Relaxed structures: Fe3Ge

Films of Fe3Ge with (110) faces were cut to different thicknesses. Each has the bulk's composition, and bare surfaces. The in-plane lattice was held at the bulk's, and all atoms relaxed.

Fe3Ge (Fm-3m), spin-polarized, relaxed in PBEsol (GPAW):
{"group": "Fm-3m", "cell": {"a": 5.656}, "sites": [["Fe", "4a", 0, 0, 0], ["Fe", "8c", 0.25, 0.25, 0.25], ["Ge", "4b", 0, 0, 0.5]]}

The (110) surface of Fe3Ge (Fm-3m), 4.0 Å film, spin-polarized, relaxed in PBEsol (GPAW):
8
Lattice="5.6561 0 0 0 3.9994 0 0 0 14.992" pbc="T T F"
Ge 0 2 6.209
Fe 2.828 2 6.321
Fe 1.369 0 6.699
Fe 4.288 0 6.699
Fe 1.459 2 8.293
Fe 4.197 2 8.293
Fe 0 0 8.671
Ge 2.828 0 8.783

The (110) surface of Fe3Ge (Fm-3m), 6.0 Å film, spin-polarized, relaxed in PBEsol (GPAW):
12
Lattice="5.6561 0 0 0 3.9994 0 0 0 16.984" pbc="T T F"
Ge 0 2 6.341
Fe 1.392 0 6.519
Fe 4.264 0 6.519
Fe 2.828 2 6.546
Fe 0 0 8.492
Ge 2.828 0 8.492
Fe 1.378 2 8.492
Fe 4.278 2 8.492
Fe 2.828 2 10.438
Fe 1.392 0 10.465
Fe 4.264 0 10.465
Ge 0 2 10.643

The (110) surface of Fe3Ge (Fm-3m), 8.0 Å film, spin-polarized, relaxed in PBEsol (GPAW):
16
Lattice="5.6561 0 0 0 3.9994 0 0 0 18.976" pbc="T T F"
Ge 0 2 6.274
Fe 2.828 2 6.441
Fe 1.381 0 6.573
Fe 4.275 0 6.573
Fe 1.409 2 8.393
Fe 4.247 2 8.393
Fe 0 0 8.559
Ge 2.828 0 8.56
Ge 0 2 10.416
Fe 2.828 2 10.417
Fe 1.419 0 10.583
Fe 4.237 0 10.583
Fe 1.447 2 12.403
Fe 4.209 2 12.403
Fe 0 0 12.535
Ge 2.828 0 12.702
